Computed properties of Na2V2Br5Cl (Amm2)

Na2V2Br5Cl was built from RbVBr3 (P63/mmc) by replacing 16.7% of the Br by Cl in an ordered pattern, then replacing Rb by Na.

Method
Our DFT code relaxed the cell in HSE06, with our DFT code's soft PAW datasets, plane waves to 420 eV, Gaussian smearing of 0.02 eV, and energies, forces and stresses corrected to twice the k-points along each axis by r2SCAN's change. A copy was also relaxed with r2SCAN (our DFT code).

Computing times, on virtual CPUs of a shared AMD EPYC server
Method | k-points | One run
HSE06 (our DFT code) | 3×3×3 | 94 s on 2 CPUs
r2SCAN (our DFT code) | 4×4×4 | 2.4 min on 1 CPU
r2SCAN+rVV10 (our DFT code) | 4×4×4 | 99 s on 1 CPU
HISS (our DFT code) | 3×3×3 | 2 min on 2 CPUs
PBEsol+DMFT (w2dynamics) | 6×6×6 | not given
One run is the wall time to compute the 10-atom cell from scratch, at fixed geometry with those k-points, plus any analysis of its bands, orbitals and charges, which differs between methods. Semilocal runs correct the energies, forces and stresses of HSE06 (our DFT code) and HISS (our DFT code) for a coarse k-mesh, and a single run's time leaves them out. DMFT's k-points and times are for primitive cells, which can have fewer atoms, and one run covers its bands and all the iterations of its loop.

A machine-learned potential finds that this structure, once disturbed, distorts and gains at least 60 meV per atom. Relaxed with PBEsol (GPAW) in place of PBEsol (our DFT code), this cell has proportions that differ by 9%, so its geometry is uncertain. The formation energy's elemental references include the Br2 molecule. The HSE06 k-mesh is coarse, which can put its gap about 0.05 eV off. Bulk Na2V2Br5Cl was computed with parallel spins. At its relaxed geometry under PBEsol, the lower of two antiparallel starts ends about 195 meV per magnetic atom lower, so the moment, gap and stability given are not the ground state's.

Structure
The crystal is orthorhombic (Amm2). Its primitive cell in POSCAR format:
Na2V2Br5Cl
1.0
7.4857 0 0
-3.7429 6.3892 0
0 0 6.4298
V Cl Br Na
2 1 5 2
Direct
0.9982 0.9964 0.5021
0.9982 0.9964 0.9979
0.8488 0.6976 0.75
0.1621 0.3242 0.25
0.1508 0.8257 0.25
0.8447 0.171 0.75
0.3263 0.171 0.75
0.6749 0.8257 0.25
0.2637 0.5274 0.75
0.7324 0.4648 0.25

Properties
Band gap (eV): HSE06 gives 2.74, r2SCAN gives 1.53
Formation energy (eV/atom): HSE06 gives −1.591, r2SCAN gives −1.513
Spin moment per atom (μB): HSE06 gives 0.60, r2SCAN gives 0.60
Volume per atom (Å³): HSE06 gives 30.75, r2SCAN gives 29.70

In GPAW, PBEsol gives a spin moment per atom of 0.45 μB (while in our DFT code it gives 0.60 μB) and a volume per atom of 26.52 Å³ (while in our DFT code it gives 27.87 Å³). PBEsol in our DFT code disagrees on the band gap, giving 0.00 eV. Local-orbital LDA in the program SIESTA disagrees on the band gap, giving 0.16 eV. Dynamical mean-field theory (PBEsol+DMFT in w2dynamics; U = 5.8 eV and J = 0.64 eV on V d; a static U of 3 eV on Br p and 4 eV on Cl p) describes the paramagnet at 600 K. Such results depend on U and J, and a gap is typically 0.6 eV off. The paramagnet is an insulator, whose states are 88% V d just below the gap and 80% just above. It has a gap of about 2.1 eV and unscreened d moments of up to 3.0 μB.

Stability
At 0 K, HSE06 finds it unstable in this magnetic order.